Relaxed structures: TaGe2

In TaGe2, a fraction x of the Ta atoms was replaced by Nb. Every composition used one cell of 9 atoms with 3 of these sites, and the atoms and the lattice relaxed.

Ta2NbGe6 (C222), relaxed in r2SCAN (VASP):
{"group": "C222", "cell": {"a": 4.973, "b": 8.613, "c": 6.753}, "sites": [["Ge", "4h", 0, 0.1639, 0.5], ["Ge", "8l", 0.2457, 0.0813, 0.167], ["Nb", "2c", 0, 0.5, 0.5], ["Ta", "4k", 0.25, 0.25, 0.8346]]}

NbGe2 (P6222), relaxed in r2SCAN (VASP):
{"group": "P6_222", "cell": {"a": 4.976, "c": 6.772}, "sites": [["Ge", "6j", 0.1634, 0.3269, 0.5], ["Nb", "3d", 0, 0.5, "1/6"]]}
